Relaxed structures: PdIn

In PdIn, every Pd atom was replaced by Zn, Rh or Ag. Each began in the structure of PdIn, and the atoms and the lattice relaxed within its symmetry.

PdIn (P63/mmc), relaxed in r2SCAN (our DFT code):
{"group": "P6_3/mmc", "cell": {"a": 4.075, "c": 5.63}, "sites": [["In", "2c", "1/3", "2/3", 0.25], ["Pd", "2a", 0, 0, 0]]}

PdIn (P63/mmc), relaxed in PBEsol (our DFT code):
{"group": "P6_3/mmc", "cell": {"a": 4.054, "c": 5.576}, "sites": [["In", "2c", "1/3", "2/3", 0.25], ["Pd", "2a", 0, 0, 0]]}

PdIn (P63/mmc), relaxed in LDA (VASP):
{"group": "P6_3/mmc", "cell": {"a": 4.013, "c": 5.532}, "sites": [["In", "2c", "1/3", "2/3", 0.25], ["Pd", "2a", 0, 0, 0]]}

PdIn (P63/mmc), relaxed in rSCAN (VASP):
{"group": "P6_3/mmc", "cell": {"a": 4.082, "c": 5.632}, "sites": [["In", "2c", "1/3", "2/3", 0.25], ["Pd", "2a", 0, 0, 0]]}

PdIn (P63/mmc), relaxed in SCAN+rVV10 (VASP):
{"group": "P6_3/mmc", "cell": {"a": 4.048, "c": 5.598}, "sites": [["In", "2c", "1/3", "2/3", 0.25], ["Pd", "2a", 0, 0, 0]]}

PdIn (P63/mmc), relaxed in HSE06 (our DFT code):
{"group": "P6_3/mmc", "cell": {"a": 4.075, "c": 5.659}, "sites": [["In", "2c", "1/3", "2/3", 0.25], ["Pd", "2a", 0, 0, 0]]}

ZnIn (P63/mmc), relaxed in r2SCAN (our DFT code):
{"group": "P6_3/mmc", "cell": {"a": 4.387, "c": 5.051}, "sites": [["In", "2c", "1/3", "2/3", 0.25], ["Zn", "2a", 0, 0, 0]]}

ZnIn (P63/mmc), relaxed in PBEsol (our DFT code):
{"group": "P6_3/mmc", "cell": {"a": 4.36, "c": 5.021}, "sites": [["In", "2c", "1/3", "2/3", 0.25], ["Zn", "2a", 0, 0, 0]]}

ZnIn (P63/mmc), relaxed in LDA (VASP):
{"group": "P6_3/mmc", "cell": {"a": 4.299, "c": 4.963}, "sites": [["In", "2c", "1/3", "2/3", 0.25], ["Zn", "2a", 0, 0, 0]]}

ZnIn (P63/mmc), relaxed in rSCAN (VASP):
{"group": "P6_3/mmc", "cell": {"a": 4.39, "c": 5.053}, "sites": [["In", "2c", "1/3", "2/3", 0.25], ["Zn", "2a", 0, 0, 0]]}

ZnIn (P63/mmc), relaxed in SCAN+rVV10 (VASP):
{"group": "P6_3/mmc", "cell": {"a": 4.337, "c": 4.994}, "sites": [["In", "2c", "1/3", "2/3", 0.25], ["Zn", "2a", 0, 0, 0]]}

ZnIn (P63/mmc), relaxed in HSE06 (our DFT code):
{"group": "P6_3/mmc", "cell": {"a": 4.435, "c": 5.117}, "sites": [["In", "2c", "1/3", "2/3", 0.25], ["Zn", "2a", 0, 0, 0]]}

RhIn (P63/mmc), unstable to distortion according to a learned potential, relaxed in r2SCAN (our DFT code):
{"group": "P6_3/mmc", "cell": {"a": 3.739, "c": 6.284}, "sites": [["In", "2c", "1/3", "2/3", 0.25], ["Rh", "2a", 0, 0, 0]]}

RhIn (P63/mmc), unstable to distortion according to a learned potential, relaxed in PBEsol (our DFT code):
{"group": "P6_3/mmc", "cell": {"a": 3.715, "c": 6.262}, "sites": [["In", "2c", "1/3", "2/3", 0.25], ["Rh", "2a", 0, 0, 0]]}

RhIn (P63/mmc), unstable to distortion according to a learned potential, relaxed in LDA (VASP):
{"group": "P6_3/mmc", "cell": {"a": 3.688, "c": 6.207}, "sites": [["In", "2c", "1/3", "2/3", 0.25], ["Rh", "2a", 0, 0, 0]]}

RhIn (P63/mmc), unstable to distortion according to a learned potential, relaxed in rSCAN (VASP):
{"group": "P6_3/mmc", "cell": {"a": 3.73, "c": 6.335}, "sites": [["In", "2c", "1/3", "2/3", 0.25], ["Rh", "2a", 0, 0, 0]]}

RhIn (P63/mmc), unstable to distortion according to a learned potential, relaxed in SCAN+rVV10 (VASP):
{"group": "P6_3/mmc", "cell": {"a": 3.731, "c": 6.215}, "sites": [["In", "2c", "1/3", "2/3", 0.25], ["Rh", "2a", 0, 0, 0]]}

RhIn (P63/mmc), unstable to distortion according to a learned potential, relaxed in HSE06 (our DFT code):
{"group": "P6_3/mmc", "cell": {"a": 3.657, "c": 6.489}, "sites": [["In", "2c", "1/3", "2/3", 0.25], ["Rh", "2a", 0, 0, 0]]}

AgIn (P63/mmc), unstable to distortion according to a learned potential, relaxed in r2SCAN (our DFT code):
{"group": "P6_3/mmc", "cell": {"a": 4.305, "c": 5.666}, "sites": [["Ag", "2a", 0, 0, 0], ["In", "2c", "1/3", "2/3", 0.25]]}

AgIn (P63/mmc), unstable to distortion according to a learned potential, relaxed in PBEsol (our DFT code):
{"group": "P6_3/mmc", "cell": {"a": 4.269, "c": 5.598}, "sites": [["Ag", "2a", 0, 0, 0], ["In", "2c", "1/3", "2/3", 0.25]]}

AgIn (P63/mmc), unstable to distortion according to a learned potential, relaxed in LDA (VASP):
{"group": "P6_3/mmc", "cell": {"a": 4.215, "c": 5.53}, "sites": [["Ag", "2a", 0, 0, 0], ["In", "2c", "1/3", "2/3", 0.25]]}

AgIn (P63/mmc), unstable to distortion according to a learned potential, relaxed in rSCAN (VASP):
{"group": "P6_3/mmc", "cell": {"a": 4.309, "c": 5.67}, "sites": [["Ag", "2a", 0, 0, 0], ["In", "2c", "1/3", "2/3", 0.25]]}

AgIn (P63/mmc), unstable to distortion according to a learned potential, relaxed in SCAN+rVV10 (VASP):
{"group": "P6_3/mmc", "cell": {"a": 4.265, "c": 5.63}, "sites": [["Ag", "2a", 0, 0, 0], ["In", "2c", "1/3", "2/3", 0.25]]}

AgIn (P63/mmc), unstable to distortion according to a learned potential, relaxed in HSE06 (our DFT code):
{"group": "P6_3/mmc", "cell": {"a": 4.326, "c": 5.72}, "sites": [["Ag", "2a", 0, 0, 0], ["In", "2c", "1/3", "2/3", 0.25]]}

RhIn (P63/mmc), held on the lattice of PdIn, relaxed in r2SCAN (our DFT code):
{"group": "P6_3/mmc", "cell": {"a": 4.075, "c": 5.629}, "sites": [["In", "2c", "1/3", "2/3", 0.25], ["Rh", "2a", 0, 0, 0]]}

RhIn (P63/mmc), held on the lattice of PdIn, relaxed in PBEsol (our DFT code):
{"group": "P6_3/mmc", "cell": {"a": 4.054, "c": 5.576}, "sites": [["In", "2c", "1/3", "2/3", 0.25], ["Rh", "2a", 0, 0, 0]]}

RhIn (P63/mmc), held on the lattice of PdIn, relaxed in LDA (VASP):
{"group": "P6_3/mmc", "cell": {"a": 4.013, "c": 5.532}, "sites": [["In", "2c", "1/3", "2/3", 0.25], ["Rh", "2a", 0, 0, 0]]}

RhIn (P63/mmc), held on the lattice of PdIn, relaxed in rSCAN (VASP):
{"group": "P6_3/mmc", "cell": {"a": 4.082, "c": 5.632}, "sites": [["In", "2c", "1/3", "2/3", 0.25], ["Rh", "2a", 0, 0, 0]]}

RhIn (P63/mmc), held on the lattice of PdIn, relaxed in SCAN+rVV10 (VASP):
{"group": "P6_3/mmc", "cell": {"a": 4.048, "c": 5.598}, "sites": [["In", "2c", "1/3", "2/3", 0.25], ["Rh", "2a", 0, 0, 0]]}

RhIn (P63/mmc), held on the lattice of PdIn, relaxed in HSE06 (our DFT code):
{"group": "P6_3/mmc", "cell": {"a": 4.075, "c": 5.659}, "sites": [["In", "2c", "1/3", "2/3", 0.25], ["Rh", "2a", 0, 0, 0]]}
